Computed properties of CaIr4Si2 (P42/mnm)

The starting structure is a calculated one from the Alexandria database (agm006027311).

The geometry is from r2SCAN (our DFT code, 500 eV cutoff) under symmetry constraints. Single-point runs followed with the hybrid HSE06 (our DFT code). Values from PBEsol (our DFT code) and the machine-learned potential PET-OMat-S follow a separate relaxation.

Computing times, on virtual CPUs of a shared AMD EPYC server
Method | k-points | One run
r2SCAN (our DFT code) | 4×4×9 | 67 s on 1 CPU
r2SCAN (VASP) | 4×4×9 | not given
PBEsol (our DFT code) | 4×4×9 | 39 s on 1 CPU
MS-B86bl (VASP) | 4×4×9 | not given
r2SCAN (our DFT code, second run) | 4×4×9 | 39 s on 1 CPU
HSE06 (our DFT code) | 4×4×9 | 42 s on 8 CPUs
PET-OMat-S | n/a | under 1 s on 1 CPU
One run is the wall time to compute the 14-atom cell from scratch, at fixed geometry with those k-points, plus any analysis of its bands, orbitals and charges, which differs between methods.

HSE06 tends to make a metal's bands too wide and its moments too large, so a GGA is often nearer to measurement. The density of states is a broadened average over interpolated bands, and can be 20% or more from the value at the Fermi level itself.

data_CaIr4Si2
_symmetry_space_group_name_H-M 'P42/mnm'
_symmetry_Int_Tables_number 136
_cell_length_a 7.581
_cell_length_b 7.581
_cell_length_c 3.824
_cell_angle_alpha 90
_cell_angle_beta 90
_cell_angle_gamma 90
loop_
_atom_site_label
_atom_site_fract_x
_atom_site_fract_y
_atom_site_fract_z
Si1 0.2724 0.2724 0
Ca1 0 0 0
Ir1 0.1631 0.5748 0

At 0 K, PBEsol finds no imaginary vibration at the zone centre.

Property | r2SCAN | HSE06 | PBEsol | PET-OMat-S
Formation energy (eV/atom) | −0.706 | n/a | −0.662 | −0.647
Volume per atom (Å³) | 15.70 | n/a | 15.52 | 16.01
Bulk modulus (GPa) | n/a | n/a | 221 | 194
Density of states within 0.4 eV of E_F (states/eV per atom) | 0.60 | 0.38 | 0.66 | n/a
Shear modulus (GPa) | n/a | n/a | 88 | 73
Debye temperature from elasticity (K) | n/a | n/a | 344 | 317
Highest phonon at Γ (cm⁻¹) | n/a | n/a | 398 | 379

It has no band gap in r2SCAN, and the states at the Fermi level are mainly Ir d. It has none in HSE06 either.